Monoclinic K3Ag2AuCl6 from first principles

This crystal was built from KAuCl2 (C2/m) by replacing 66.7% of the Au by Ag in an ordered pattern.

How was it computed?
Our DFT code relaxed the cell in PBEsol, with our DFT code's soft PAW datasets, plane waves to 420 eV, Gaussian smearing of 0.02 eV. That geometry also served for the hybrid HSE06 (our DFT code). A copy was also relaxed with r2SCAN (our DFT code).

Computing times, on virtual CPUs of a shared AMD EPYC server
Method | k-points | One run
PBEsol (our DFT code) | 4×4×4 | 88 s on 1 CPU
r2SCAN (our DFT code) | 4×4×4 | 75 s on 1 CPU
DD-PBE0 (VASP) | 2×2×2 | not given
HSE06 (our DFT code) | 2×2×2 | 76 s on 1 CPU
One run is the wall time to compute the 12-atom cell from scratch, at fixed geometry with those k-points, plus any analysis of its bands, orbitals and charges, which differs between methods. One run of DD-PBE0 (VASP) leaves out the run for its permittivity.

Where are the atoms?
The crystal is monoclinic (C2/m). Its primitive cell in extended XYZ format, in Å:
12
Lattice="-2.1227 0 7.5581 4.1764 7.1755 -0.2706 -4.1764 7.1755 0.2706" pbc="T T T"
Cl -1.329 7.148 1.495
Cl -1.285 11.959 1.536
Cl -1.329 2.42 1.495
Cl -0.794 7.148 6.063
Cl -0.838 11.959 6.022
Cl -0.794 2.42 6.063
K 0 0.042 0
K 0 4.784 0
K 0 9.525 0
Ag -1.061 7.14 3.779
Ag -1.061 2.427 3.779
Au -1.061 11.959 3.779

What is known of its stability?
At 0 K, PBEsol finds a vibration that is very soft or unstable.

What does the calculation predict?
Property | PBEsol | HSE06 | r2SCAN
Band gap (eV) | 3.48 | 4.92 | 3.85
Formation energy (eV/atom) | −1.134 | n/a | −1.318
Volume per atom (Å³) | 37.06 | n/a | 36.94
Bulk modulus (GPa) | 10 | n/a | n/a
Harmonic-mean electron mass (m_e) | 0.638 | n/a | 0.660
Mean electronic permittivity | 2.40 | n/a | 2.32

In PBEsol the gap is indirect; the valence edge is mainly Cl p and Au d. HLE16 in the program VASP disagrees on the harmonic-mean electron mass, giving 0.974 m_e. The hybrid DD-PBE0 in the program VASP disagrees on the band gap, giving 7.24 eV.